Relaxed structures: NbNO

The crystal structure of NbNO was changed from P21/c to I41md or C2/m. The composition was held, and the atoms and the lattice relaxed within each structure's symmetry.

NbNO (I41md), relaxed in PBEsol (VASP):
{"group": "I4_1md", "cell": {"a": 3.908, "c": 10.21}, "sites": [["N", "4a", 0, 0, 0.0469], ["Nb", "4a", 0, 0, 0.2351], ["O", "4a", 0, 0, 0.468]]}
